Relaxed structures: Pb2OS

In Pb2OS, every Pb atom was replaced by Ca, Ge or Sn. Each began in the structure of Pb2OS, and the atoms and the lattice relaxed within its symmetry.

Sn2OS (P-4m2), held on the lattice of Pb2OS, relaxed in rev-vdW-DF2 (VASP):
{"group": "P-4m2", "cell": {"a": 4.701, "c": 4.115}, "sites": [["O", "1b", 0.5, 0.5, 0], ["S", "1a", 0, 0, 0], ["Sn", "2g", 0, 0.5, 0.2674]]}
